Relaxed structures: NbNiSn

One point defect at a time was put into NbNiSn: Ni vacancy; Sn-on-Nb antisite; Sn vacancy. The perfect cell has 36 atoms. Its lattice was held, and the atoms relaxed.

NbNiSn (P63/mmc), relaxed in r2SCAN+rVV10:
{"group": "P6_3/mmc", "cell": {"a": 4.39, "c": 5.802}, "sites": [["Nb", "2a", 0, 0, 0], ["Ni", "2c", "1/3", "2/3", 0.25], ["Sn", "2d", "1/3", "2/3", 0.75]]}

A neutral Ni vacancy in NbNiSn (P63/mmc), 36-atom cell, relaxed in r2SCAN:
{"group": "P-62m", "cell": {"a": 7.626, "c": 11.65}, "sites": [["Nb", "6i", 0, 0.3367, 0.1236], ["Nb", "6i", 0, 0.3471, 0.3761], ["Ni", "1a", 0, 0, 0], ["Ni", "2c", "1/3", "2/3", 0], ["Ni", "2d", "1/3", "2/3", 0.5], ["Ni", "6i", 0, 0.6724, 0.2701], ["Sn", "2e", 0, 0, 0.2408], ["Sn", "3f", 0, 0.668, 0], ["Sn", "3g", 0, 0.6914, 0.5], ["Sn", "4h", "1/3", "2/3", 0.2455]]}

A neutral Ni vacancy in NbNiSn (P63/mmc), 36-atom cell, relaxed in PBEsol:
{"group": "P-62m", "cell": {"a": 7.586, "c": 11.56}, "sites": [["Nb", "6i", 0, 0.6505, 0.1236], ["Nb", "6i", 0, 0.6653, 0.3761], ["Ni", "1b", 0, 0, 0.5], ["Ni", "2c", "1/3", "2/3", 0], ["Ni", "2d", "1/3", "2/3", 0.5], ["Ni", "6i", 0, 0.3285, 0.2346], ["Sn", "2e", 0, 0, 0.2552], ["Sn", "3f", 0, 0.3051, 0], ["Sn", "3g", 0, 0.3329, 0.5], ["Sn", "4h", "1/3", "2/3", 0.2549]]}

A neutral Ni vacancy in NbNiSn (P63/mmc), 36-atom cell, relaxed in r2SCAN+rVV10:
{"group": "P-62m", "cell": {"a": 7.604, "c": 11.603}, "sites": [["Nb", "6i", 0, 0.3365, 0.1237], ["Nb", "6i", 0, 0.3474, 0.3761], ["Ni", "1a", 0, 0, 0], ["Ni", "2c", "1/3", "2/3", 0], ["Ni", "2d", "1/3", "2/3", 0.5], ["Ni", "6i", 0, 0.6722, 0.2682], ["Sn", "2e", 0, 0, 0.2417], ["Sn", "3f", 0, 0.668, 0], ["Sn", "3g", 0, 0.6921, 0.5], ["Sn", "4h", "1/3", "2/3", 0.2457]]}

A neutral Sn-on-Nb antisite in NbNiSn (P63/mmc), 36-atom cell, relaxed in r2SCAN:
{"group": "P-31m", "cell": {"a": 7.626, "c": 11.65}, "sites": [["Nb", "1b", 0, 0, 0.5], ["Nb", "2c", "1/3", "2/3", 0], ["Nb", "2d", "1/3", "2/3", 0.5], ["Nb", "2e", 0, 0, 0.2457], ["Nb", "4h", "1/3", "2/3", 0.2518], ["Ni", "6k", 0, 0.32, 0.1391], ["Ni", "6k", 0, 0.3347, 0.6212], ["Sn", "1a", 0, 0, 0], ["Sn", "6k", 0, 0.3321, 0.376], ["Sn", "6k", 0, 0.3475, 0.8732]]}

A neutral Sn-on-Nb antisite in NbNiSn (P63/mmc), 36-atom cell, relaxed in PBEsol:
{"group": "P-31m", "cell": {"a": 7.586, "c": 11.56}, "sites": [["Nb", "1b", 0, 0, 0.5], ["Nb", "2c", "1/3", "2/3", 0], ["Nb", "2d", "1/3", "2/3", 0.5], ["Nb", "2e", 0, 0, 0.2461], ["Nb", "4h", "1/3", "2/3", 0.2519], ["Ni", "6k", 0, 0.3213, 0.1353], ["Ni", "6k", 0, 0.3356, 0.6231], ["Sn", "1a", 0, 0, 0], ["Sn", "6k", 0, 0.3315, 0.3761], ["Sn", "6k", 0, 0.3468, 0.8723]]}

A neutral Sn-on-Nb antisite in NbNiSn (P63/mmc), 36-atom cell, relaxed in r2SCAN+rVV10:
{"group": "P-31m", "cell": {"a": 7.604, "c": 11.603}, "sites": [["Nb", "1b", 0, 0, 0.5], ["Nb", "2c", "1/3", "2/3", 0], ["Nb", "2d", "1/3", "2/3", 0.5], ["Nb", "2e", 0, 0, 0.2458], ["Nb", "4h", "1/3", "2/3", 0.2517], ["Ni", "6k", 0, 0.3204, 0.1375], ["Ni", "6k", 0, 0.3348, 0.622], ["Sn", "1a", 0, 0, 0], ["Sn", "6k", 0, 0.332, 0.376], ["Sn", "6k", 0, 0.347, 0.8731]]}

A neutral Sn vacancy in NbNiSn (P63/mmc), 36-atom cell, relaxed in r2SCAN:
{"group": "P-62m", "cell": {"a": 7.626, "c": 11.65}, "sites": [["Nb", "6i", 0, 0.3047, 0.383], ["Nb", "6i", 0, 0.3301, 0.1267], ["Ni", "2e", 0, 0, 0.2269], ["Ni", "3f", 0, 0.6658, 0], ["Ni", "3g", 0, 0.6774, 0.5], ["Ni", "4h", "1/3", "2/3", 0.2477], ["Sn", "1a", 0, 0, 0], ["Sn", "2c", "1/3", "2/3", 0], ["Sn", "2d", "1/3", "2/3", 0.5], ["Sn", "6i", 0, 0.6596, 0.256]]}

A neutral Sn vacancy in NbNiSn (P63/mmc), 36-atom cell, relaxed in PBEsol:
{"group": "P-62m", "cell": {"a": 7.586, "c": 11.56}, "sites": [["Nb", "6i", 0, 0.6709, 0.3731], ["Nb", "6i", 0, 0.6996, 0.1172], ["Ni", "2e", 0, 0, 0.271], ["Ni", "3f", 0, 0.3215, 0], ["Ni", "3g", 0, 0.3344, 0.5], ["Ni", "4h", "1/3", "2/3", 0.2485], ["Sn", "1b", 0, 0, 0.5], ["Sn", "2c", "1/3", "2/3", 0], ["Sn", "2d", "1/3", "2/3", 0.5], ["Sn", "6i", 0, 0.3424, 0.2451]]}

A neutral Sn vacancy in NbNiSn (P63/mmc), 36-atom cell, relaxed in r2SCAN+rVV10:
{"group": "P-62m", "cell": {"a": 7.604, "c": 11.603}, "sites": [["Nb", "6i", 0, 0.3033, 0.3829], ["Nb", "6i", 0, 0.3298, 0.1267], ["Ni", "2e", 0, 0, 0.2277], ["Ni", "3f", 0, 0.6657, 0], ["Ni", "3g", 0, 0.6771, 0.5], ["Ni", "4h", "1/3", "2/3", 0.2489], ["Sn", "1a", 0, 0, 0], ["Sn", "2c", "1/3", "2/3", 0], ["Sn", "2d", "1/3", "2/3", 0.5], ["Sn", "6i", 0, 0.6588, 0.2557]]}
